Relaxed structures: Na3BrI2

In Na3BrI2, a fraction x of the Na atoms was replaced by Li. Every composition used one cell of 12 atoms with 6 of these sites, and the atoms and the lattice relaxed.

Na3BrI2 (I4/mmm), relaxed in r2SCAN:
{"group": "I4/mmm", "cell": {"a": 4.471, "c": 18.867}, "sites": [["Br", "2b", 0, 0, 0.5], ["I", "4e", 0, 0, 0.166], ["Na", "2a", 0, 0, 0], ["Na", "4e", 0, 0, 0.3418]]}

Na2LiBrI2 (Cmcm), relaxed in PBEsol:
{"group": "Cmcm", "cell": {"a": 6.113, "b": 18.209, "c": 6.115}, "sites": [["Br", "4c", 0, 0.2601, 0.25], ["I", "4c", 0, 0.0844, 0.75], ["I", "4c", 0, 0.423, 0.75], ["Li", "4c", 0, 0.4081, 0.25], ["Na", "4c", 0, 0.0942, 0.25], ["Na", "4c", 0, 0.253, 0.75]]}

NaLi2BrI2 (I4/mmm), relaxed in r2SCAN:
{"group": "I4/mmm", "cell": {"a": 4.219, "c": 18.279}, "sites": [["Br", "2b", 0, 0, 0.5], ["I", "4e", 0, 0, 0.1685], ["Li", "4e", 0, 0, 0.3449], ["Na", "2a", 0, 0, 0]]}

NaLi2BrI2 (I4/mmm), relaxed in PBEsol:
{"group": "I4/mmm", "cell": {"a": 4.17, "c": 17.895}, "sites": [["Br", "2b", 0, 0, 0.5], ["I", "4e", 0, 0, 0.1707], ["Li", "4e", 0, 0, 0.343], ["Na", "2a", 0, 0, 0]]}

NaLi5Br2I4 (Cmmm), relaxed in PBEsol:
{"group": "Cmmm", "cell": {"a": 5.84, "b": 17.616, "c": 5.83}, "sites": [["Br", "2b", 0, 0.5, 0], ["Br", "2d", 0, 0, 0.5], ["I", "4i", 0, 0.1619, 0], ["I", "4j", 0, 0.3275, 0.5], ["Li", "2a", 0, 0, 0], ["Li", "4i", 0, 0.3462, 0], ["Li", "4j", 0, 0.1546, 0.5], ["Na", "2c", 0, 0.5, 0.5]]}

Li3BrI2 (I4/mmm), relaxed in r2SCAN:
{"group": "I4/mmm", "cell": {"a": 4.146, "c": 17.712}, "sites": [["Br", "2b", 0, 0, 0.5], ["I", "4e", 0, 0, 0.1627], ["Li", "2a", 0, 0, 0], ["Li", "4e", 0, 0, 0.3494]]}

Li3BrI2 (I4/mmm), relaxed in PBEsol:
{"group": "I4/mmm", "cell": {"a": 4.081, "c": 17.273}, "sites": [["Br", "2b", 0, 0, 0.5], ["I", "4e", 0, 0, 0.1647], ["Li", "2a", 0, 0, 0], ["Li", "4e", 0, 0, 0.3462]]}
